Relaxed structures: WAs

Films of WAs with (10-10) faces were cut to different thicknesses. Each has the bulk's composition, and bare surfaces. The in-plane lattice was held at the bulk's, and all atoms relaxed.

The (10-10) surface of WAs (P63mc), 5.2 Å film, relaxed in PBE (Quantum ESPRESSO):
8
Lattice="3.0184 0 0 0 8.8736 0 0 0 16.4961" pbc="T T F"
As 1.509 0.351 6.268
As 0 4.907 6.789
W 1.509 2.849 7.014
W 0 7.422 7.516
W 0 2.985 8.98
W 1.509 7.286 9.482
As 0 0.47 9.707
As 1.509 4.787 10.228

The (10-10) surface of WAs (P63mc), 7.9 Å film, relaxed in PBE (Quantum ESPRESSO):
12
Lattice="3.0184 0 0 0 8.8736 0 0 0 19.1182" pbc="T T F"
As 0 4.337 6.885
As 1.509 8.774 6.885
W 1.509 2.424 7.637
W 0 6.861 7.637
As 0 1.431 9.559
W 0 3.902 9.559
As 1.509 5.868 9.559
W 1.509 8.339 9.559
W 1.509 2.424 11.481
W 0 6.861 11.481
As 0 4.338 12.234
As 1.509 8.774 12.233

The (10-10) surface of WAs (P63mc), 10.5 Å film, relaxed in PBE (Quantum ESPRESSO):
16
Lattice="3.0184 0 0 0 8.8736 0 0 0 21.7403" pbc="T T F"
As 0 4.235 6.663
As 1.509 8.271 7.059
W 1.509 2.248 7.425
W 0 6.487 8.149
As 0 1.227 9.158
W 0 3.724 9.223
W 1.509 8.12 9.824
As 1.509 5.619 10.094
As 1.509 1.182 11.647
W 1.509 3.683 11.916
W 0 8.161 12.517
As 0 5.664 12.582
W 0 2.05 13.592
W 1.509 6.685 14.315
As 1.509 3.834 14.681
As 0 8.672 15.078
